Crystal record: Ti2NbVSi8 (C222)

Ti2NbVSi8 was modelled from TiVSi4 (F222; itself made from TiSi2 by substitution) by replacing 50% of the V by Nb in an ordered pattern.

How was it computed?
GPAW relaxed the cell in PBEsol, with GPAW's PBE PAW data sets, plane waves to 550 eV, Gaussian smearing of 0.1 eV. A copy was also relaxed with the machine-learned potential PET-OMAD-S.

Computing times, on virtual CPUs of a shared server
Method | k-points | One run
PBEsol (GPAW) | 7×5×5 | 1.9 min on 4 CPUs
PET-OMAD-S | n/a | under 1 s on 1 CPU
One run is the wall time to compute the 12-atom cell from scratch, at fixed geometry with those k-points, plus any analysis of its bands, orbitals and charges, which differs between methods.

The density of states is a broadened average over interpolated bands, and can be 20% or more from the value at the Fermi level itself.

Where are the atoms?
The crystal is orthorhombic (C222). Its primitive cell in extended XYZ format, in Å:
12
Lattice="4.7272 0 0 0 4.0799 -4.2458 0 4.0799 4.2458" pbc="T T T"
Si 2.364 2.779 0
Si 0 6.799 0
Si 2.364 5.381 0
Si 0 1.361 0
Si 1.15 4.821 -2.085
Si 3.577 4.821 2.085
Si 1.15 3.339 2.085
Si 3.577 3.339 -2.085
Ti 3.529 2.04 2.123
Ti 1.199 2.04 -2.123
Nb 2.364 0 0
V 0 4.08 0

What is known of its stability?
At 0 K, PET-OMAD-S finds no imaginary vibration in a supercell of 24 atoms.

What does the calculation predict?
Property | PBEsol | PET-OMAD-S
Formation energy (eV/atom) | −0.634 | −0.642
Volume per atom (Å³) | 13.65 | 13.62
Bulk modulus (GPa) | n/a | 151
Density of states within 0.4 eV of E_F (states/eV per atom) | 0.32 | n/a

It has no band gap in PBEsol, and the states at the Fermi level are mainly Ti d and V d.